Hexagonal ScGa3O6 from first principles

The starting structure is that of ScInO3 (P6_3/mmc), with In replaced by Ga and half of the Sc replaced by Ga in one ordered arrangement.

How was it computed?
VASP relaxed the cell in HSE06, with PBE PAW potentials (O, Sc_sv, Ga_d), a 520 eV cutoff, Gaussian smearing of 0.02 eV, 25% exact exchange screened at 0.2 1/Å, and energies, forces and stresses corrected to twice the k-points along each axis by r2SCAN's change. A copy was also relaxed with r2SCAN (VASP) and the machine-learned potential SevenNet-l3i5.

Computing times, on virtual CPUs of a shared AMD EPYC server
Method | k-points | One run
HSE06 (VASP) | 7×7×2 | not given
r2SCAN (VASP) | 9×9×2 | not given
SCAN+rVV10 (VASP) | 9×9×2 | not given
rSCAN (GPAW) | 9×9×2 | 34 min on 2 CPUs
HSE12 (VASP) | 5×5×1 | not given
SevenNet-l3i5 | n/a | under 1 s on 1 CPU
One run is the wall time to compute the 10-atom cell from scratch, at fixed geometry with those k-points, plus any analysis of its bands, orbitals and charges, which differs between methods. Semilocal runs correct the energies, forces and stresses of HSE06 (VASP) for a coarse k-mesh, and a single run's time leaves them out.

The HSE06 k-mesh is coarse, which can put its gap about 0.05 eV off.

Where are the atoms?
data_ScGa3O6
_symmetry_space_group_name_H-M 'P-6m2'
_symmetry_Int_Tables_number 187
_cell_length_a 3.235
_cell_length_b 3.235
_cell_length_c 12.037
_cell_angle_alpha 90
_cell_angle_beta 90
_cell_angle_gamma 120
loop_
_atom_site_label
_atom_site_fract_x
_atom_site_fract_y
_atom_site_fract_z
O1 0 0 0.5
O2 0 0 0
O3 0.6667 0.3333 0.1789
O4 0.3333 0.6667 0.3345
Sc1 0.6667 0.3333 0
Ga1 0.3333 0.6667 0.5
Ga2 0 0 0.2578

What does the calculation predict?
Method | Band gap (eV) | Formation energy (eV/atom) | Volume per atom (Å³) | Bulk modulus (GPa)
HSE06 | 3.80 | −2.227 | 10.91 | n/a
r2SCAN | 2.70 | −2.346 | 10.96 | n/a
SevenNet-l3i5 | n/a | −2.097 | 11.30 | 172

In HSE06 the gap is direct; the valence edge is mainly O p; the conduction edge is mainly Ga s and O s.

What is known of its stability?
At 0 K, PBEsol in the program VASP finds it unstable, with imaginary vibration at the zone centre (down to 33i cm⁻¹).